Computed properties of Hf2ZrTi2S10 (C2)

The starting structure is that of HfS2 (P-3m1), with 2/5 of the Hf replaced by Ti and 1/5 of the Hf replaced by Zr in one ordered arrangement.

How was it computed?
The geometry is from PBE+D3(BJ) (GPAW, 550 eV cutoff) under symmetry constraints. Values from the machine-learned potential MACE-MPA-0+D3(BJ) follow a separate relaxation.

Computing times, on virtual CPUs of a shared server
Method | k-points | One run
PBE+D3(BJ) (GPAW) | 5×5×5 | 7 min on 8 CPUs
MACE-MPA-0+D3(BJ) | n/a | under 1 s on 1 CPU
One run is the wall time to compute the 15-atom cell from scratch, at fixed geometry with those k-points, plus any analysis of its bands, orbitals and charges, which differs between methods.

The formation energy's elemental references include the S8 molecule.

What does the calculation predict?
Property | PBE+D3(BJ) | MACE-MPA-0+D3(BJ)
Band gap (eV) | 0.26 | n/a
Formation energy (eV/atom) | −1.573 | −1.553
Volume per atom (Å³) | 20.23 | 20.63
Bulk modulus (GPa) | n/a | 44

What is known of its stability?
At 0 K, MACE-MPA-0+D3(BJ) finds no imaginary vibration in a supercell of 30 atoms.

Where are the atoms?
The crystal is monoclinic (C2). Its primitive cell in extended XYZ format, in Å:
15
Lattice="3.0502 -8.8012 -0.0015 3.0502 8.8012 -0.0015 -0.0028 0 5.6531" pbc="T T T"
S 5.132 -1.831 1.447
S 4.033 0.083 4.201
S 2.095 3.522 1.415
S 4.135 -3.534 4.196
S 2.065 0.083 1.449
S 1.082 1.762 4.2
S 1.963 -3.534 1.454
S 0.965 -1.831 4.203
S 5.015 1.762 1.45
S 4.002 3.522 4.235
Ti 3.05 5.255 -0.001
Ti 3.05 1.785 -0.001
Zr 3.05 -1.761 -0.001
Hf 3.05 -8.799 -0.001
Hf 3.05 -5.283 -0.001

Hf has 6 S at 2.52 to 2.53 Å; Zr has 6 S at 2.54 Å; Ti has 6 S at 2.43 to 2.45 Å.